Relaxed structures: BaAuZn2Si

In BaAuZn2Si, every Au atom was replaced by Pd or Pt. Each began in the structure of BaAuZn2Si, and the atoms and the lattice relaxed within its symmetry.

BaAuZn2Si (I4mm), relaxed in AM05 (VASP):
{"group": "I4mm", "cell": {"a": 4.381, "c": 10.805}, "sites": [["Au", "2a", 0, 0, 0.6176], ["Ba", "2a", 0, 0, 0.9993], ["Si", "2a", 0, 0, 0.3812], ["Zn", "4b", 0, 0.5, 0.259]]}

BaAuZn2Si (I4mm), relaxed in vdW-DF3-opt2 (Quantum ESPRESSO):
{"group": "I4mm", "cell": {"a": 4.418, "c": 10.88}, "sites": [["Au", "2a", 0, 0, 0.6183], ["Ba", "2a", 0, 0, 0], ["Si", "2a", 0, 0, 0.3803], ["Zn", "4b", 0, 0.5, 0.2588]]}

BaAuZn2Si (I4mm), relaxed in HSEsol+SOC (our DFT code):
{"group": "I4mm", "cell": {"a": 4.401, "c": 10.775}, "sites": [["Au", "2a", 0, 0, 0.6177], ["Ba", "2a", 0, 0, 0.9988], ["Si", "2a", 0, 0, 0.3824], ["Zn", "4b", 0, 0.5, 0.2586]]}

BaPdZn2Si (I4mm), relaxed in PBEsol (our DFT code):
{"group": "I4mm", "cell": {"a": 4.368, "c": 10.467}, "sites": [["Ba", "2a", 0, 0, 0.0033], ["Pd", "2a", 0, 0, 0.6166], ["Si", "2a", 0, 0, 0.3818], ["Zn", "4b", 0, 0.5, 0.2573]]}

BaPdZn2Si (I4mm), relaxed in AM05 (VASP):
{"group": "I4mm", "cell": {"a": 4.372, "c": 10.478}, "sites": [["Ba", "2a", 0, 0, 0.0032], ["Pd", "2a", 0, 0, 0.6161], ["Si", "2a", 0, 0, 0.3819], ["Zn", "4b", 0, 0.5, 0.2575]]}

BaPdZn2Si (I4mm), relaxed in vdW-DF3-opt2 (Quantum ESPRESSO):
{"group": "I4mm", "cell": {"a": 4.416, "c": 10.509}, "sites": [["Ba", "2a", 0, 0, 0.0033], ["Pd", "2a", 0, 0, 0.6172], ["Si", "2a", 0, 0, 0.3817], ["Zn", "4b", 0, 0.5, 0.257]]}

BaPdZn2Si (I4mm), relaxed in HSE06 (our DFT code):
{"group": "I4mm", "cell": {"a": 4.42, "c": 10.74}, "sites": [["Ba", "2a", 0, 0, 0.0027], ["Pd", "2a", 0, 0, 0.6149], ["Si", "2a", 0, 0, 0.3827], ["Zn", "4b", 0, 0.5, 0.2579]]}

BaPtZn2Si (I4mm), relaxed in AM05 (VASP):
{"group": "I4mm", "cell": {"a": 4.41, "c": 10.289}, "sites": [["Ba", "2a", 0, 0, 0.0044], ["Pt", "2a", 0, 0, 0.616], ["Si", "2a", 0, 0, 0.3838], ["Zn", "4b", 0, 0.5, 0.256]]}

BaPtZn2Si (I4mm), relaxed in vdW-DF3-opt2 (Quantum ESPRESSO):
{"group": "I4mm", "cell": {"a": 4.457, "c": 10.304}, "sites": [["Ba", "2a", 0, 0, 0.0041], ["Pt", "2a", 0, 0, 0.6171], ["Si", "2a", 0, 0, 0.3838], ["Zn", "4b", 0, 0.5, 0.2556]]}

BaPtZn2Si (I4mm), relaxed in HSEsol+SOC (our DFT code):
{"group": "I4mm", "cell": {"a": 4.423, "c": 10.292}, "sites": [["Ba", "2a", 0, 0, 0.0038], ["Pt", "2a", 0, 0, 0.6161], ["Si", "2a", 0, 0, 0.3854], ["Zn", "4b", 0, 0.5, 0.2555]]}

BaPtZn2Si (I4mm), relaxed in LDA (SIESTA):
{"group": "I4mm", "cell": {"a": 4.337, "c": 10.281}, "sites": [["Ba", "2a", 0, 0, 0.0044], ["Pt", "2a", 0, 0, 0.6165], ["Si", "2a", 0, 0, 0.3831], ["Zn", "4b", 0, 0.5, 0.2561]]}
